ScAu3 (Pmmn)

The starting structure is a calculated one from the Materials Cloud three-dimensional crystals database, as copied in the data set Massive Atomic Diversity.

Structure relaxed by r2SCAN in the program VASP. Also run on that structure: the hybrid HSE06 (VASP). Relaxed separately: PBEsol (Quantum ESPRESSO) and the machine-learned potential PET-OMat-S.

Computing times, on virtual CPUs of a shared Intel Xeon server
Method | k-points | One run
r2SCAN (VASP) | 8×7×8 | not given
r2SCAN (GPAW) | 8×7×8 | 3.4 min on 8 CPUs
PBEsol (Quantum ESPRESSO) | 8×7×8 | not given
TASK (VASP) | 8×7×8 | not given
HSE06 (VASP) | 8×6×8 | not given
HSE03 (VASP) | 8×6×8 | not given
PET-OMat-S | n/a | under 1 s on 1 CPU
One run is the wall time to compute the 8-atom cell from scratch, at fixed geometry with those k-points, plus any analysis of its bands, orbitals and charges, which differs between methods. HSE06 (VASP) takes its exact exchange from every second k-point along each axis. HSE03 (VASP) takes its exact exchange from every second k-point along each axis.

HSE06 tends to make a metal's bands too wide and its moments too large, so a GGA is often nearer to measurement. The density of states is a broadened average over interpolated bands, and can be 20% or more from the value at the Fermi level itself.

Orthorhombic, Pmmn (No. 59, origin choice 1), with a = 4.861 Å, b = 5.905 Å, c = 5.016 Å
Sc 2a (0, 0, 0.845)
Au 2b (1/2, 0, 0.157), 4e (0, 0.252, 0.338)

Formation energy (eV/atom): r2SCAN gives −0.695, PBEsol gives −0.680, PET-OMat-S gives −0.661
Volume per atom (Å³): r2SCAN gives 18.00, PBEsol gives 17.38, PET-OMat-S gives 18.34
Bulk modulus (GPa): PET-OMat-S gives 119
Density of states at E_F (states/eV per atom): r2SCAN gives 0.38, HSE06 gives 0.31, PBEsol gives 0.40
Shear modulus (GPa): PET-OMat-S gives 38
Debye temperature from elasticity (K): PET-OMat-S gives 206
Highest phonon at Γ (cm⁻¹): PET-OMat-S gives 202

It has no band gap in r2SCAN, and the states at the Fermi level are mainly Sc d, Au p and Au d. It has none in HSE06 or HSE03 either.

At 0 K, local-orbital WC in the program SIESTA finds no imaginary vibration at the zone centre.